Relaxed structures: CuFeV2O7

In CuFeV2O7, every V atom was replaced by P or Ta. Each began in the structure of CuFeV2O7, and the atoms and the lattice relaxed within its symmetry.

CuFeTa2O7 (C2), held on the lattice of CuFeV2O7, spin-polarized, relaxed in PBEsol (SIESTA):
{"group": "C2", "cell": {"a": 6.363, "b": 8.355, "c": 4.999, "beta": 104.06}, "sites": [["Cu", "2a", 0, 0.8086, 0], ["Fe", "2a", 0, 0.1778, 0], ["O", "2b", 0, 0.6073, 0.5], ["O", "4c", 0.0457, 0.9852, 0.276], ["O", "4c", 0.1294, 0.3125, 0.3067], ["O", "4c", 0.2171, 0.6423, 0.0729], ["Ta", "4c", 0.2357, 0.5131, 0.3865]]}
